Orthorhombic Li3SnC2 from first principles

Li3SnC2 was derived from Li3SiC2 (Imm2; itself made from LiC by substitution) by replacing Si by Sn.

PBE: plane-wave DFT (GPAW), gave the structure
HSE06@PBE: hybrid DFT (GPAW), at the PBE geometry
PET-MAD-S 1.6: machine-learned potential, relaxed for itself
r2SCAN+D3(BJ): meta-GGA DFT (GPAW), at the PBE geometry

Computing times, on virtual CPUs of a shared server
Method | k-points | One run
PBE (GPAW) | 6×6×6 | 3.6 min on 8 CPUs
r2SCAN+D3(BJ) (GPAW) | 6×6×6 | 15 min on 6 CPUs
HSE06@PBE (GPAW) | 3×3×3 | 6.8 min on 2 CPUs
PET-MAD-S 1.6 | n/a | under 1 s on 1 CPU
One run is the wall time to compute the 12-atom cell from scratch, at fixed geometry with those k-points, plus any analysis of its bands, orbitals and charges, which differs between methods.

A machine-learned potential finds that this structure, once disturbed, distorts and gains at least 183 meV per atom. The HSE06@PBE k-mesh misses a band edge, which was reached by a step of 0.19 eV along the PBE bands. The formation energy's elemental references include diamond-cubic C.

data_Li3SnC2
_symmetry_space_group_name_H-M 'Imm2'
_symmetry_Int_Tables_number 44
_cell_length_a 4.202
_cell_length_b 5.717
_cell_length_c 17.373
_cell_angle_alpha 90
_cell_angle_beta 90
_cell_angle_gamma 90
loop_
_atom_site_label
_atom_site_fract_x
_atom_site_fract_y
_atom_site_fract_z
Li1 0 0.2512 0.8554
Li2 0 0.2341 0.4711
Li3 0 0.2112 0.2007
C1 0 0 0.9448
C2 0 0 0.2988
C3 0 0 0.3713
C4 0 0 0.5784
Sn1 0 0 0.6929
Sn2 0 0 0.0593

At 0 K, PET-MAD-S 1.6 finds it unstable, with imaginary vibration at the zone centre (down to 156i cm⁻¹). In PBE it is unstable against its elements.

Band gap (eV): PBE gives 0.28, HSE06@PBE gives 0.80, r2SCAN+D3(BJ) gives 0.40
Formation energy (eV/atom): PBE gives 0.437, PET-MAD-S 1.6 gives 0.431
Volume per atom (Å³): PBE gives 17.39, PET-MAD-S 1.6 gives 17.00